Relaxed structures: TiSn2Se6

One point defect at a time was put into TiSn2Se6: Sn-on-Ti antisite; Li interstitial. The perfect cell has 36 atoms. Its lattice was held, and the atoms relaxed.

TiSn2Se6 (P-3m1), relaxed in PBE+D3(BJ):
{"group": "P-3m1", "cell": {"a": 3.741, "c": 17.825}, "sites": [["Se", "2d", "1/3", "2/3", 0.0809], ["Se", "2d", "1/3", "2/3", 0.4193], ["Se", "2d", "1/3", "2/3", 0.7627], ["Sn", "2c", 0, 0, 0.3282], ["Ti", "1a", 0, 0, 0]]}

A neutral Li interstitial in TiSn2Se6 (P-3m1), 36-atom cell, relaxed in PBE+D3(BJ):
{"group": "P-3m1", "cell": {"a": 7.482, "c": 17.825}, "sites": [["Li", "1b", 0, 0, 0.5], ["Se", "2d", "1/3", "2/3", 0.0804], ["Se", "2d", "1/3", "2/3", 0.4176], ["Se", "2d", "1/3", "2/3", 0.7633], ["Se", "6i", 0.1667, 0.3334, 0.9189], ["Se", "6i", 0.1669, 0.3338, 0.5847], ["Se", "6i", 0.1689, 0.3379, 0.232], ["Sn", "2c", 0, 0, 0.3189], ["Sn", "6i", 0.0046, 0.5023, 0.3244], ["Ti", "1a", 0, 0, 0], ["Ti", "3e", 0, 0.5, 0]]}
